Tetragonal Mo2Ag2CuAl3 from first principles

This crystal was modelled from W2Ag2CuAl3 (P4mm; itself made from W2CuAl5 by substitution) by replacing W by Mo.

Method
r2SCAN: meta-GGA DFT (our DFT code), gave the structure
HSE06: hybrid DFT (our DFT code), relaxed for itself
PBEsol: plane-wave DFT (our DFT code), relaxed for itself
PET-MAD-S 1.6: machine-learned potential, relaxed for itself

Computing times, on virtual CPUs of a shared AMD EPYC server
Method | k-points | One run
r2SCAN (our DFT code) | 10×10×5 | 81 s on 1 CPU
r2SCAN (VASP) | 10×10×5 | not given
PBEsol (our DFT code) | 10×10×5 | 61 s on 1 CPU
OFR2 (VASP) | 10×10×5 | not given
r2SCAN+rVV10 (VASP) | 10×10×5 | not given
HSE06 (our DFT code) | 10×10×5 | 76 s on 8 CPUs
PET-MAD-S 1.6 | n/a | under 1 s on 1 CPU
One run is the wall time to compute the 8-atom cell from scratch, at fixed geometry with those k-points, plus any analysis of its bands, orbitals and charges, which differs between methods.

HSE06 tends to make a metal's bands too wide and its moments too large, so a GGA is often nearer to measurement. The density of states is a broadened average over interpolated bands, and can be 20% or more from the value at the Fermi level itself. The k-mesh alone can make changes of about 3% in the density of states, so its trend here is hardly resolved. A review of the runs doubts the density of states, as the average over energy may be far from the value at the Fermi level itself, and can even change the other way.

Structure
The crystal is tetragonal, P4mm (No. 99), with a = 3.812 Å, c = 8.344 Å. Its sites are Al 2c (0, 1/2, 0.261), 1b (1/2, 1/2, 0.004); Cu 1a (0, 0, 0.496); Ag 2c (0, 1/2, 0.742); Mo 1a (0, 0, 0.008), 1b (1/2, 1/2, 0.486).

Stability
At 0 K, PET-MAD-S 1.6 finds no imaginary vibration in a supercell of 32 atoms. In r2SCAN it is unstable against its elements.

Properties
Property | r2SCAN | HSE06 | PBEsol | PET-MAD-S 1.6
Formation energy (eV/atom) | 0.105 | 0.142 | 0.098 | 0.106
Volume per atom (Å³) | 15.15 | 15.19 | 14.95 | 15.21
Bulk modulus (GPa) | n/a | n/a | n/a | 150
Density of states within 0.4 eV of E_F (states/eV per atom) | 0.56 | 0.38 | 0.61 | n/a

It has no band gap in r2SCAN, and the states at the Fermi level are mainly Mo d. It has none in HSE06 either. The force field EAM disagrees on the bulk modulus, giving 96 GPa.